Relaxed structures: GeSi6C

One point defect at a time was put into GeSi6C: C vacancy; Si vacancy (next to 1 C). The perfect cell has 64 atoms. Its lattice was held, and the atoms relaxed.

GeSi6C (Amm2), relaxed in r2SCAN+rVV10:
{"group": "Amm2", "cell": {"a": 3.66, "b": 7.389, "c": 10.416}, "sites": [["C", "2a", 0, 0, 0.7485], ["Ge", "2a", 0, 0, 0.2441], ["Si", "2b", 0.5, 0, 0.3764], ["Si", "2b", 0.5, 0, 0.8554], ["Si", "4d", 0, 0.2182, 0.6365], ["Si", "4e", 0.5, 0.2486, 0.5013]]}

A neutral Si vacancy (next to 1 C) in GeSi6C (Amm2), 64-atom cell, relaxed in r2SCAN (doubtful: the result may have an error that comes from the set-up or the analysis):
63
Lattice="-7.3356 7.4003 0 -7.3356 -7.4003 0 7.3356 0 10.4357" pbc="T T T"
Si -7.34 -5.559 0.01
Si -10.999 1.842 0.01
Si -7.373 -1.858 0.083
Si -3.631 -1.858 0.083
Si -5.502 -5.299 1.423
Si -9.254 -2.091 1.417
Si -5.502 -2.074 1.443
Si -1.749 -2.091 1.417
Si -9.149 2.106 1.4
Si -5.502 2.112 1.439
Si -1.854 2.106 1.4
Si -5.502 5.332 1.42
C -5.502 -3.683 2.584
Ge -12.837 0.022 2.569
Ge -9.279 0.047 2.593
Ge -5.502 0.025 2.56
Ge -1.724 0.047 2.593
C -9.111 3.713 2.578
C -5.502 3.726 2.605
C -1.892 3.713 2.578
Si -7.373 -3.649 3.688
Si -3.63 -3.649 3.688
Si -7.319 3.744 3.718
Si -3.685 3.744 3.718
Si -7.378 0.053 3.898
Si -3.625 0.053 3.898
Si -11.11 0.145 4.089
Si 0.107 0.145 4.089
Si -7.362 -1.784 5.188
Si -3.641 -1.784 5.188
Si -7.366 1.871 5.233
Si -3.638 1.871 5.233
Si 0.033 -1.795 5.269
Si -3.701 5.605 5.269
Si -3.794 -5.34 5.378
Si 0.127 2.061 5.378
Si -5.502 -1.661 6.561
Si -1.832 -1.602 6.638
Si -5.502 1.548 6.643
Si -1.836 5.798 6.638
Si -1.875 -5.773 6.679
Si 1.834 -1.657 6.748
Si -1.793 1.628 6.679
Ge -5.502 -4.051 7.143
Ge -1.848 -3.686 7.798
C -5.502 -0.07 7.787
C -9.172 -0.006 7.805
C -1.832 -0.006 7.805
Ge -5.502 3.613 7.78
Ge -1.82 3.714 7.798
C 1.834 -0.356 8.102
Si -7.341 -0.028 8.899
Si -3.663 -0.028 8.899
Si -3.843 -3.809 8.969
Si 0.127 -0.073 8.963
Si 3.54 -0.073 8.963
Si 0.175 3.591 8.969
Si -0.004 -3.691 9.188
Si -3.664 3.709 9.188
Si -3.732 -1.946 10.339
Si 0.064 5.454 10.339
Si 0.048 1.846 10.419
Si 3.62 1.846 10.419

A neutral Si vacancy (next to 1 C) in GeSi6C (Amm2), 64-atom cell, relaxed in PBEsol (doubtful: the result may have an error that comes from the set-up or the analysis):
63
Lattice="-7.302 7.3985 0 -7.302 -7.3985 0 7.302 0 10.3862" pbc="T T T"
Si -7.302 -5.557 0.007
Si -10.953 1.842 0.007
Si -7.34 -1.839 0.09
Si -3.613 -1.839 0.09
Si -5.477 -5.284 1.426
Si -9.219 -2.106 1.418
Si -5.477 -2.086 1.449
Si -1.734 -2.106 1.418
Si -9.104 2.124 1.39
Si -5.477 2.115 1.446
Si -1.849 2.124 1.39
Si -5.477 5.313 1.43
Ge -12.779 0.017 2.542
Ge -5.477 0.019 2.544
C -5.477 -3.685 2.588
Ge -9.255 0.046 2.561
Ge -1.698 0.046 2.561
C -9.064 3.708 2.579
C -5.477 3.718 2.611
C -1.889 3.708 2.579
Si -7.349 -3.654 3.655
Si -3.604 -3.654 3.655
Si -7.285 3.736 3.69
Si -3.668 3.736 3.69
Si -7.356 0.058 3.883
Si -3.597 0.058 3.883
Si -11.064 0.158 4.088
Si 0.111 0.158 4.088
Si -7.333 -1.791 5.162
Si -3.62 -1.791 5.162
Si 0.027 -1.805 5.236
Si -7.337 1.878 5.219
Si -3.616 1.878 5.219
Si -3.679 5.594 5.236
Si -3.792 -5.322 5.369
Si 0.141 2.077 5.369
Si -5.477 -1.662 6.541
Si -1.823 -1.596 6.622
Si -5.477 1.519 6.614
Si -1.828 5.803 6.622
Si -1.875 -5.786 6.656
Si 1.826 -1.643 6.708
Si -1.776 1.613 6.656
Ge -5.477 -4.095 7.005
Ge -5.477 3.606 7.718
Ge -1.868 -3.689 7.766
C -5.477 -0.083 7.767
C -1.806 -0.008 7.789
C 5.457 -0.008 7.789
Ge -1.783 3.71 7.766
C 1.826 -0.352 8.064
Si -3.897 -3.8 8.914
Si 0.104 -0.064 8.902
Si 3.547 -0.064 8.902
Si -7.307 -0.027 8.85
Si -3.646 -0.027 8.85
Si 0.246 3.598 8.914
Si -0.007 -3.676 9.148
Si -3.644 3.722 9.148
Si -3.72 -1.943 10.287
Si 0.069 5.455 10.287
Si 0.054 1.85 10.362
Si 3.597 1.85 10.362

A neutral Si vacancy (next to 1 C) in GeSi6C (Amm2), 64-atom cell, relaxed in r2SCAN+rVV10 (doubtful: the result may have an error that comes from the set-up or the analysis):
63
Lattice="-7.3192 7.3892 0 -7.3192 -7.3892 0 7.3192 0 10.4164" pbc="T T T"
Si -7.322 -5.551 0.009
Si -10.976 1.839 0.009
Si -7.357 -1.85 0.083
Si -3.622 -1.85 0.083
Si -5.489 -5.29 1.423
Si -9.234 -2.09 1.416
Si -5.489 -2.071 1.442
Si -1.744 -2.09 1.416
Si -9.129 2.105 1.396
Si -5.489 2.107 1.438
Si -1.85 2.105 1.396
Si -5.489 5.322 1.421
C -5.489 -3.678 2.583
Ge -12.809 0.021 2.561
Ge -9.262 0.047 2.585
Ge -5.489 0.024 2.555
Ge -1.717 0.047 2.585
C -9.091 3.706 2.577
C -5.489 3.718 2.604
C -1.888 3.706 2.577
Si -7.358 -3.645 3.682
Si -3.621 -3.645 3.682
Si -7.303 3.737 3.711
Si -3.676 3.737 3.711
Si -7.364 0.054 3.89
Si -3.615 0.054 3.89
Si -11.086 0.148 4.084
Si 0.108 0.148 4.084
Si -7.347 -1.782 5.178
Si -3.632 -1.782 5.178
Si -7.351 1.869 5.225
Si -3.628 1.869 5.225
Si 0.032 -1.794 5.256
Si -3.692 5.595 5.256
Si -3.793 -5.33 5.375
Si 0.133 2.06 5.375
Si -5.489 -1.663 6.551
Si -1.827 -1.6 6.628
Si -5.489 1.542 6.632
Si -1.833 5.789 6.628
Si -1.873 -5.765 6.669
Si 1.83 -1.651 6.731
Si -1.786 1.624 6.669
Ge -5.489 -4.059 7.113
Ge -1.847 -3.681 7.784
C -5.489 -0.074 7.777
C -1.822 -0.006 7.796
Ge -5.489 3.609 7.759
Ge -1.813 3.708 7.784
C -1.837 7.383 7.796
C 1.83 -0.346 8.079
Si -3.845 -3.804 8.949
Si 0.121 -0.069 8.941
Si 3.539 -0.069 8.941
Si -7.324 -0.028 8.884
Si -3.654 -0.028 8.884
Si 0.185 3.586 8.949
Si -0.003 -3.683 9.172
Si -3.657 3.706 9.172
Si -3.725 -1.943 10.319
Si 0.065 5.446 10.319
Si 0.047 1.842 10.398
Si 3.612 1.842 10.398
